Mg2TlZn (F-43m)

Mg2TlZn was built from Mg2TlIn (F-43m; itself made from NaTl by substitution) by replacing In by Al, then replacing Al by Zn.

How was it computed?
The geometry is from r2SCAN (our DFT code, 500 eV cutoff) under symmetry constraints. Values from PBE (VASP), the machine-learned potential PET-MAD-S 1.6 and PBEsol+D3(BJ)-ATM (our DFT code) follow a separate relaxation.

Computing times, on virtual CPUs of a shared Intel Xeon (Granite Rapids) server
Method | k-points | One run
r2SCAN (our DFT code) | 10×10×10 | 41 s on 1 CPU
r2SCAN (VASP) | 10×10×10 | not given
PBE (VASP) | 10×10×10 | not given
PBEsol+D3(BJ)-ATM (our DFT code) | 10×10×10 | 9.7 s on 1 CPU
PET-MAD-S 1.6 | n/a | under 1 s on 1 CPU
One run is the wall time to compute the 4-atom cell from scratch, at fixed geometry with those k-points, plus any analysis of its bands, orbitals and charges, which differs between methods.

A machine-learned potential finds that this structure, once disturbed, distorts and gains at least 74 meV per atom. The density of states is a broadened average over interpolated bands, and can be 20% or more from the value at the Fermi level itself. The Fermi velocity is from interpolated bands, which at times puts it 10 to 20% too low.

What does the calculation predict?
Property | r2SCAN | PBE | PET-MAD-S 1.6 | PBEsol+D3(BJ)-ATM
Formation energy (eV/atom) | 0.135 | 0.095 | 0.111 | 0.085
Volume per atom (Å³) | 21.30 | 22.44 | 21.43 | 20.03
Density of states at E_F (states/eV per atom) | 0.41 | 0.47 | n/a | 0.41
Highest phonon at Γ (cm⁻¹) | n/a | 194 | 212 | n/a
Mean Fermi velocity (10⁵ m/s) | 12.8 | 12.0 | n/a | 12.5

It has no band gap in r2SCAN.

What is known of its stability?
At 0 K, PBE finds no imaginary vibration at the zone centre, though PET-MAD-S 1.6 finds it unstable against strain. In r2SCAN it is unstable against its elements.

Where are the atoms?
The crystal is cubic (F-43m). Its primitive cell in POSCAR format:
Mg2TlZn
1.0
0 3.4927 3.4927
3.4927 0 3.4927
3.4927 3.4927 0
Mg Zn Tl
2 1 1
Direct
0 0 0
0.75 0.75 0.75
0.25 0.25 0.25
0.5 0.5 0.5